Sc2PtSn (P4/mmm)

The starting structure is a calculated one from the Alexandria database (agm001118592).

We optimised the atoms and lattice with plane-wave r2SCAN in VASP, keeping the symmetry. We then ran optPBE-vdW (VASP) on the result. For comparison we relaxed it with PBEsol (VASP) and the machine-learned potential PET-OMAD-S.

Computing times, on virtual CPUs of a shared Intel Xeon server
Method | k-points | One run
r2SCAN (VASP) | 12×12×6 | 3.2 min on 1 CPU
PBEsol (VASP) | 12×12×6 | 84 s on 1 CPU
optPBE-vdW (VASP) | 12×12×6 | 88 s on 1 CPU
PET-OMAD-S | n/a | under 1 s on 1 CPU
One run is the wall time to compute the 4-atom cell from scratch, at fixed geometry with those k-points, plus any analysis of its bands, orbitals and charges, which differs between methods.

The Fermi velocity is from interpolated bands, which at times puts it 10 to 20% too low. optPBE-vdW is a nonlocal van der Waals functional whose exchange was fitted to molecular dimers. The density of states is a broadened average over interpolated bands, and can be 20% or more from the value at the Fermi level itself.

The crystal is tetragonal (P4/mmm). Its primitive cell in extended XYZ format, in Å:
4
Lattice="3.2955 0 0 0 3.2955 0 0 0 7.4996" pbc="T T T"
Sc 0 0 1.627
Sc 0 0 5.872
Sn 1.648 1.648 3.75
Pt 1.648 1.648 0

At 0 K, PBEsol finds no imaginary vibration at the zone centre.

Property | Method and value
Formation energy (eV/atom) | r2SCAN gives −0.947, PBEsol gives −0.913, PET-OMAD-S gives −0.914
Volume per atom (Å³) | r2SCAN gives 20.36, PBEsol gives 19.76, PET-OMAD-S gives 19.68
Bulk modulus (GPa) | PBEsol gives 97, PET-OMAD-S gives 90
Density of states at E_F (states/eV per atom) | r2SCAN gives 0.51, PBEsol gives 0.65, optPBE-vdW gives 0.66
Highest phonon at Γ (cm⁻¹) | PBEsol gives 245, PET-OMAD-S gives 237
Mean Fermi velocity (10⁵ m/s) | r2SCAN gives 5.0, PBEsol gives 3.9, optPBE-vdW gives 4.0

It has no band gap in r2SCAN, and the states at the Fermi level are mainly Sc d.